Relaxed structures: WMo3Te8

A uniaxial stress strained WMo3Te8 along [001]. Positive strain is tensile. Indices refer to the conventional cell of the ordered crystal (Imm2). On the hexagonal axes of the simpler crystal in which Mo and W aren't told apart, [001] is of the type <10-10>. The atoms and the rest of the lattice relaxed, so that the only stress is the imposed one.

WMo3Te8 (Imm2), -0.5% uniaxial strain along [001], relaxed in rev-vdW-DF2 (VASP):
{"group": "Imm2", "cell": {"a": 3.539, "b": 28.162, "c": 6.093}, "sites": [["Mo", "2a", 0, 0, 0.3327], ["Mo", "4d", 0, 0.25, 0.6666], ["Te", "4d", 0, 0.0646, 0.6666], ["Te", "4d", 0, 0.1855, 0.3328], ["Te", "4d", 0, 0.3146, 0.3329], ["Te", "4d", 0, 0.4353, 0.6677], ["W", "2b", 0, 0.5, 0.3341]]}

WMo3Te8 (Imm2), +0.5% uniaxial strain along [001], relaxed in rev-vdW-DF2 (VASP):
{"group": "Imm2", "cell": {"a": 3.531, "b": 28.108, "c": 6.154}, "sites": [["Mo", "2a", 0, 0, 0.6675], ["Mo", "4d", 0, 0.25, 0.3333], ["Te", "4d", 0, 0.0646, 0.3344], ["Te", "4d", 0, 0.1855, 0.6661], ["Te", "4d", 0, 0.3145, 0.6661], ["Te", "4d", 0, 0.4353, 0.3334], ["W", "2b", 0, 0.5, 0.6659]]}

WMo3Te8 (Imm2), +1% uniaxial strain along [001], relaxed in rev-vdW-DF2 (VASP):
{"group": "Imm2", "cell": {"a": 3.528, "b": 28.073, "c": 6.184}, "sites": [["Mo", "2a", 0, 0, 0.3321], ["Mo", "4d", 0, 0.25, 0.667], ["Te", "4d", 0, 0.0645, 0.6649], ["Te", "4d", 0, 0.1855, 0.3346], ["Te", "4d", 0, 0.3145, 0.3346], ["Te", "4d", 0, 0.4353, 0.6658], ["W", "2b", 0, 0.5, 0.334]]}

WMo3Te8 (Imm2), +1% uniaxial strain along [001], other dimensions held, relaxed in rev-vdW-DF2 (VASP):
{"group": "Imm2", "cell": {"a": 3.535, "b": 28.133, "c": 6.184}, "sites": [["Mo", "2a", 0, 0, 0.3323], ["Mo", "4d", 0, 0.25, 0.667], ["Te", "4d", 0, 0.0644, 0.6649], ["Te", "4d", 0, 0.1857, 0.3345], ["Te", "4d", 0, 0.3143, 0.3346], ["Te", "4d", 0, 0.4355, 0.666], ["W", "2b", 0, 0.5, 0.3337]]}
